Relaxed structures: CoIn2

The outermost plane of Co on both faces of a (101) film of CoIn2 was replaced by Fe, Ni or Ir. The film has 12 atoms in its cell. They relaxed, at the in-plane lattice that an earlier step gave it.

A (101) film of CoIn2, about 8 Å thick, relaxed in PBEsol:
12
Lattice="5.2321 0 0 -1.5226 5.0057 0 0 0 19.6717" pbc="T T F"
In -0.012 1.932 6.429
In 1.858 4.455 6.429
Co -0.725 4.415 6.822
In 1.516 0.86 8.75
Co 0.717 3.346 8.782
In 3.328 3.305 8.75
In -0.283 2.193 10.921
Co 2.328 2.152 10.889
In 1.529 4.638 10.921
Co 3.77 1.084 12.849
In 1.187 1.043 13.243
In 3.057 3.567 13.243

A (101) film of CoIn2, about 8 Å thick, with Fe for the outermost Co, spin-polarized, relaxed in PBEsol:
12
Lattice="5.2321 0 0 -1.5226 5.0057 0 0 0 19.8131" pbc="T T F"
In 0.096 1.826 6.434
In 1.99 4.383 6.434
Fe -0.554 4.288 6.876
In 1.534 0.876 8.824
In 3.318 3.283 8.824
Co 0.693 3.363 8.787
Co 2.352 2.135 11.026
In -0.273 2.215 10.989
In 1.511 4.622 10.989
Fe 3.599 1.21 12.937
In 1.055 1.115 13.379
In 2.95 3.672 13.379

A (101) film of CoIn2, about 8 Å thick, with Ni for the outermost Co, relaxed in PBEsol:
12
Lattice="5.2321 0 0 -1.5226 5.0057 0 0 0 19.8131" pbc="T T F"
In 0.003 1.949 6.468
In 1.846 4.435 6.468
Ni -0.742 4.428 6.81
In 1.534 0.821 8.78
In 3.371 3.299 8.78
Co 0.766 3.31 8.95
Co 2.279 2.188 10.863
In -0.326 2.199 11.033
In 1.511 4.677 11.033
Ni 3.788 1.071 13.003
In 1.199 1.063 13.345
In 3.042 3.549 13.345

A (101) film of CoIn2, about 8 Å thick, with Ir for the outermost Co, spin-polarized, relaxed in PBEsol:
12
Lattice="5.2321 0 0 -1.5226 5.0057 0 0 0 19.8131" pbc="T T F"
In 0.06 1.899 6.311
In 1.911 4.396 6.311
Ir -0.697 4.394 6.767
In 1.527 0.865 8.822
In 3.327 3.293 8.822
Co 0.735 3.333 8.873
Co 2.31 2.165 10.94
In -0.281 2.205 10.991
In 1.518 4.633 10.991
Ir 3.742 1.104 13.046
In 1.134 1.103 13.502
In 2.985 3.599 13.502
